Relaxed structures: Sn3Si5

A uniaxial stress strained Sn3Si5 along [100]. Positive strain is tensile. Indices refer to the conventional cell of the ordered crystal (Cm). The atoms and the rest of the lattice relaxed, so that the only stress is the imposed one.

Sn3Si5 (Cm), relaxed in LDA (VASP):
{"group": "Cm", "cell": {"a": 26.858, "b": 4.053, "c": 7.186, "beta": 95.11}, "sites": [["Si", "2a", 0.062, 0.5, 0.16], ["Si", "2a", 0.0949, 0, 0.0423], ["Si", "2a", 0.1837, 0, 0.0523], ["Si", "2a", 0.2158, 0.5, 0.9311], ["Si", "2a", 0.3039, 0.5, 0.9494], ["Si", "2a", 0.3208, 0, 0.4388], ["Si", "2a", 0.4367, 0, 0.8205], ["Si", "2a", 0.4491, 0.5, 0.3061], ["Si", "2a", 0.4588, 0.5, 0.6565], ["Si", "2a", 0.4733, 0, 0.1441], ["Sn", "2a", 0.0537, 0, 0.7087], ["Sn", "2a", 0.089, 0.5, 0.5065], ["Sn", "2a", 0.1897, 0.5, 0.5834], ["Sn", "2a", 0.2265, 0, 0.3842], ["Sn", "2a", 0.3398, 0, 0.7928], ["Sn", "2a", 0.3525, 0.5, 0.2733]]}

Sn3Si5 (Cm), -1.2% uniaxial strain along [100], relaxed in LDA (VASP):
{"group": "Cm", "cell": {"a": 26.536, "b": 4.064, "c": 7.202, "beta": 95.0}, "sites": [["Si", "2a", 0.0622, 0.5, 0.1596], ["Si", "2a", 0.0947, 0, 0.0424], ["Si", "2a", 0.1838, 0, 0.0523], ["Si", "2a", 0.2155, 0.5, 0.9314], ["Si", "2a", 0.3041, 0.5, 0.9497], ["Si", "2a", 0.3212, 0, 0.4393], ["Si", "2a", 0.4368, 0, 0.8203], ["Si", "2a", 0.4495, 0.5, 0.3063], ["Si", "2a", 0.4584, 0.5, 0.6562], ["Si", "2a", 0.473, 0, 0.1439], ["Sn", "2a", 0.0541, 0, 0.7088], ["Sn", "2a", 0.0885, 0.5, 0.5055], ["Sn", "2a", 0.1901, 0.5, 0.5843], ["Sn", "2a", 0.2261, 0, 0.3841], ["Sn", "2a", 0.3394, 0, 0.7925], ["Sn", "2a", 0.3524, 0.5, 0.2735]]}

Sn3Si5 (Cm), -2.4% uniaxial strain along [100], relaxed in LDA (VASP):
{"group": "Cm", "cell": {"a": 26.214, "b": 4.076, "c": 7.218, "beta": 94.88}, "sites": [["Si", "2a", 0.0273, 0.5, 0.8565], ["Si", "2a", 0.0419, 0, 0.3441], ["Si", "2a", 0.0499, 0, 0.6935], ["Si", "2a", 0.0631, 0.5, 0.18], ["Si", "2a", 0.1785, 0.5, 0.5602], ["Si", "2a", 0.1956, 0, 0.0499], ["Si", "2a", 0.2848, 0, 0.0682], ["Si", "2a", 0.316, 0.5, 0.9476], ["Si", "2a", 0.4055, 0.5, 0.9576], ["Si", "2a", 0.4376, 0, 0.8409], ["Sn", "2a", 0.1477, 0, 0.7261], ["Sn", "2a", 0.161, 0.5, 0.2077], ["Sn", "2a", 0.2742, 0.5, 0.616], ["Sn", "2a", 0.3096, 0, 0.4148], ["Sn", "2a", 0.4119, 0, 0.4957], ["Sn", "2a", 0.4455, 0.5, 0.2911]]}

Sn3Si5 (Cm), -3.6% uniaxial strain along [100], relaxed in LDA (VASP):
{"group": "Cm", "cell": {"a": 25.891, "b": 4.089, "c": 7.233, "beta": 94.75}, "sites": [["Si", "2a", 0.0276, 0.5, 0.8568], ["Si", "2a", 0.0422, 0, 0.3446], ["Si", "2a", 0.0494, 0, 0.6933], ["Si", "2a", 0.0629, 0.5, 0.1805], ["Si", "2a", 0.1781, 0.5, 0.5596], ["Si", "2a", 0.1954, 0, 0.0495], ["Si", "2a", 0.2851, 0, 0.0678], ["Si", "2a", 0.3157, 0.5, 0.9476], ["Si", "2a", 0.4058, 0.5, 0.9575], ["Si", "2a", 0.4374, 0, 0.8416], ["Sn", "2a", 0.1478, 0, 0.7257], ["Sn", "2a", 0.1615, 0.5, 0.208], ["Sn", "2a", 0.2747, 0.5, 0.616], ["Sn", "2a", 0.3093, 0, 0.4137], ["Sn", "2a", 0.4124, 0, 0.4969], ["Sn", "2a", 0.445, 0.5, 0.2911]]}

Sn3Si5 (Cm), -3.6% uniaxial strain along [100], other dimensions held, relaxed in LDA (VASP):
{"group": "Cm", "cell": {"a": 25.891, "b": 4.053, "c": 7.183, "beta": 94.93}, "sites": [["Si", "2a", 0.0625, 0.5, 0.158], ["Si", "2a", 0.0943, 0, 0.043], ["Si", "2a", 0.184, 0, 0.0522], ["Si", "2a", 0.2148, 0.5, 0.9324], ["Si", "2a", 0.3043, 0.5, 0.951], ["Si", "2a", 0.3222, 0, 0.4405], ["Si", "2a", 0.4368, 0, 0.8196], ["Si", "2a", 0.4509, 0.5, 0.3069], ["Si", "2a", 0.4575, 0.5, 0.6551], ["Si", "2a", 0.4725, 0, 0.143], ["Sn", "2a", 0.0546, 0, 0.7095], ["Sn", "2a", 0.0877, 0.5, 0.5031], ["Sn", "2a", 0.1906, 0.5, 0.5858], ["Sn", "2a", 0.2259, 0, 0.3834], ["Sn", "2a", 0.3385, 0, 0.7927], ["Sn", "2a", 0.3527, 0.5, 0.2738]]}
